Relaxed structures: Ca2RhZn3

In Ca2RhZn3, every Rh atom was replaced by Cu, Ru or Au. Each began in the structure of Ca2RhZn3, and the atoms and the lattice relaxed within its symmetry.

Ca2RhZn3 (R-3m), relaxed in SG4 (VASP):
{"group": "R-3m", "cell": {"a": 5.371, "c": 13.188}, "sites": [["Ca", "6c", 0, 0, 0.3723], ["Rh", "3a", 0, 0, 0], ["Zn", "9d", 0, 0.5, 0.5]]}

Ca2RhZn3 (R-3m), relaxed in rVV10 (VASP):
{"group": "R-3m", "cell": {"a": 5.458, "c": 13.472}, "sites": [["Ca", "6c", 0, 0, 0.3724], ["Rh", "3a", 0, 0, 0], ["Zn", "9d", 0, 0.5, 0.5]]}

Ca2RhZn3 (R-3m), relaxed in TPSS (VASP):
{"group": "R-3m", "cell": {"a": 5.382, "c": 13.277}, "sites": [["Ca", "6c", 0, 0, 0.3725], ["Rh", "3a", 0, 0, 0], ["Zn", "9d", 0, 0.5, 0.5]]}

Ca2RhZn3 (R-3m), relaxed in HSE06 (our DFT code):
{"group": "R-3m", "cell": {"a": 5.426, "c": 13.551}, "sites": [["Ca", "6c", 0, 0, 0.3717], ["Rh", "3a", 0, 0, 0], ["Zn", "9d", 0, 0.5, 0.5]]}

Ca2RhZn3 (R-3m), relaxed in vdW-DF-C09 (SIESTA):
{"group": "R-3m", "cell": {"a": 5.315, "c": 13.359}, "sites": [["Ca", "6c", 0, 0, 0.372], ["Rh", "3a", 0, 0, 0], ["Zn", "9d", 0, 0.5, 0.5]]}

Ca2CuZn3 (R-3m), relaxed in PBEsol (our DFT code):
{"group": "R-3m", "cell": {"a": 5.375, "c": 13.269}, "sites": [["Ca", "6c", 0, 0, 0.3743], ["Cu", "3a", 0, 0, 0], ["Zn", "9d", 0, 0.5, 0.5]]}

Ca2CuZn3 (R-3m), relaxed in SG4 (VASP):
{"group": "R-3m", "cell": {"a": 5.397, "c": 13.325}, "sites": [["Ca", "6c", 0, 0, 0.3744], ["Cu", "3a", 0, 0, 0], ["Zn", "9d", 0, 0.5, 0.5]]}

Ca2CuZn3 (R-3m), relaxed in rVV10 (VASP):
{"group": "R-3m", "cell": {"a": 5.492, "c": 13.557}, "sites": [["Ca", "6c", 0, 0, 0.3745], ["Cu", "3a", 0, 0, 0], ["Zn", "9d", 0, 0.5, 0.5]]}

Ca2CuZn3 (R-3m), relaxed in TPSS (VASP):
{"group": "R-3m", "cell": {"a": 5.409, "c": 13.362}, "sites": [["Ca", "6c", 0, 0, 0.3744], ["Cu", "3a", 0, 0, 0], ["Zn", "9d", 0, 0.5, 0.5]]}

Ca2CuZn3 (R-3m), relaxed in HSE06 (our DFT code):
{"group": "R-3m", "cell": {"a": 5.528, "c": 13.689}, "sites": [["Ca", "6c", 0, 0, 0.3748], ["Cu", "3a", 0, 0, 0], ["Zn", "9d", 0, 0.5, 0.5]]}

Ca2CuZn3 (R-3m), relaxed in vdW-DF-C09 (SIESTA):
{"group": "R-3m", "cell": {"a": 5.385, "c": 13.295}, "sites": [["Ca", "6c", 0, 0, 0.3744], ["Cu", "3a", 0, 0, 0], ["Zn", "9d", 0, 0.5, 0.5]]}

Ca2RuZn3 (R-3m), relaxed in rVV10 (VASP):
{"group": "R-3m", "cell": {"a": 5.494, "c": 13.263}, "sites": [["Ca", "6c", 0, 0, 0.3719], ["Ru", "3a", 0, 0, 0], ["Zn", "9d", 0, 0.5, 0.5]]}

Ca2RuZn3 (R-3m), relaxed in TPSS (VASP):
{"group": "R-3m", "cell": {"a": 5.416, "c": 13.097}, "sites": [["Ca", "6c", 0, 0, 0.3723], ["Ru", "3a", 0, 0, 0], ["Zn", "9d", 0, 0.5, 0.5]]}

Ca2RuZn3 (R-3m), relaxed in vdW-DF-C09 (SIESTA):
{"group": "R-3m", "cell": {"a": 5.339, "c": 13.206}, "sites": [["Ca", "6c", 0, 0, 0.3716], ["Ru", "3a", 0, 0, 0], ["Zn", "9d", 0, 0.5, 0.5]]}

Ca2AuZn3 (R-3m), relaxed in PBEsol (our DFT code):
{"group": "R-3m", "cell": {"a": 5.411, "c": 13.675}, "sites": [["Au", "3a", 0, 0, 0], ["Ca", "6c", 0, 0, 0.3749], ["Zn", "9d", 0, 0.5, 0.5]]}

Ca2AuZn3 (R-3m), relaxed in SG4 (VASP):
{"group": "R-3m", "cell": {"a": 5.429, "c": 13.691}, "sites": [["Au", "3a", 0, 0, 0], ["Ca", "6c", 0, 0, 0.3747], ["Zn", "9d", 0, 0.5, 0.5]]}

Ca2AuZn3 (R-3m), relaxed in rVV10 (VASP):
{"group": "R-3m", "cell": {"a": 5.515, "c": 14.109}, "sites": [["Au", "3a", 0, 0, 0], ["Ca", "6c", 0, 0, 0.3759], ["Zn", "9d", 0, 0.5, 0.5]]}

Ca2AuZn3 (R-3m), relaxed in TPSS (VASP):
{"group": "R-3m", "cell": {"a": 5.448, "c": 13.813}, "sites": [["Au", "3a", 0, 0, 0], ["Ca", "6c", 0, 0, 0.3751], ["Zn", "9d", 0, 0.5, 0.5]]}

Ca2AuZn3 (R-3m), relaxed in HSE06 (our DFT code):
{"group": "R-3m", "cell": {"a": 5.539, "c": 13.992}, "sites": [["Au", "3a", 0, 0, 0], ["Ca", "6c", 0, 0, 0.3745], ["Zn", "9d", 0, 0.5, 0.5]]}

Ca2AuZn3 (R-3m), relaxed in vdW-DF-C09 (SIESTA):
{"group": "R-3m", "cell": {"a": 5.417, "c": 13.739}, "sites": [["Au", "3a", 0, 0, 0], ["Ca", "6c", 0, 0, 0.3751], ["Zn", "9d", 0, 0.5, 0.5]]}
